Crystal record: EuZrGeO5 (P-1)

The starting structure is that of CaZrGeO5 (P-1), with Ca replaced by Eu.

Method
VASP relaxed the atoms and the lattice in PBE+U, with PBE PAW potentials (O, Ge_d, Zr_sv, Eu), a 520 eV cutoff, Gaussian smearing of 0.05 eV, U = 6 eV on Eu f and 4×4×3 k-points along the computed cell's own vectors. The spins are collinear and spin–orbit coupling is left out, so no moment has an orbital part. An atom's moment is the part within a sphere round it, so the atoms' moments needn't add up to the cell's. In a test, a search of spin orders like the one below ended with antiparallel spins for three in four known antiferromagnets, and with parallel ones for seven in eight ferromagnets.

Computing times, on virtual CPUs of a shared Intel Xeon server
Method | k-points | Work | Runs | Total CPU time
PBE+U (VASP) | 4×4×3 | 1 cell of 16 atoms, relaxed | 8 | 4.3 h
A total includes any relaxation, mostly from another method's geometry, and further runs for band edges, spin states, other properties or references, whose cells and meshes can differ.

The relaxed crystal lies within 0.1 Å of the higher symmetry C2/c. In a test of crystals so near a higher symmetry, about one in twenty had stopped over 1 meV per atom short of its minimum. The PBE+U formation energy is against the pure elements, each relaxed by the same method. It includes the fitted corrections of Wang et al. (2021) that the Materials Project uses: −0.687 eV for each O. In a test on known compounds, such values lay typically 0.05 eV per atom from measured enthalpies, and over 0.18 in one case of ten. It doesn't show whether the crystal is stable against other compounds.

Structure
The crystal is triclinic (P-1). Its 16-atom cell in fractional coordinates:
a, b, c = 5.906, 5.899, 7.621 Å; α, β, γ = 103.95°, 104.08°, 106.13°
O 0.4267 0.5731 0.7498
O 0.5733 0.4269 0.2502
O 0.1231 0.249 0.9103
O 0.8769 0.751 0.0897
O 0.7501 0.8777 0.5891
O 0.2499 0.1223 0.4109
O 0.1894 0.6122 0.3867
O 0.8106 0.3878 0.6133
O 0.3867 0.81 0.1126
O 0.6133 0.19 0.8874
Ge 0.8191 0.1813 0.7503
Ge 0.1809 0.8187 0.2497
Zr 0.5 0.5 0.5
Zr 0.5 0.5 0
Eu 0.8284 0.1708 0.2515
Eu 0.1716 0.8292 0.7485

Spin moments in μB, in the same order of atoms:
PBE+U: −0.01 −0.01 −0.01 −0.01 −0.01 −0.01 −0.01 −0.01 −0.01 −0.01 0.00 0.00 0.01 0.01 6.73 6.73

Results
Property | Method and value
Net spin moment of the 16-atom cell | PBE+U gives 14.00 μB
Formation energy | PBE+U gives −3.167 eV/atom
Volume | PBE+U gives 14.59 Å³ per atom

In PBE+U the state given has parallel spins, and a gap at the computed k-points. Its spins started with sizes of 7 μB on Eu. The crystal was first relaxed from a start with parallel spins, and one other pattern of signs was then tried at that geometry. The first state is the one given. The other had antiparallel spins that cancel, and lay within 1 meV per atom of Eu of it, above or below. So small a difference leaves the true order open. The relaxation kept the symmetry of the atoms and their starting spins. Any distortions of under 0.02 Å were then averaged out.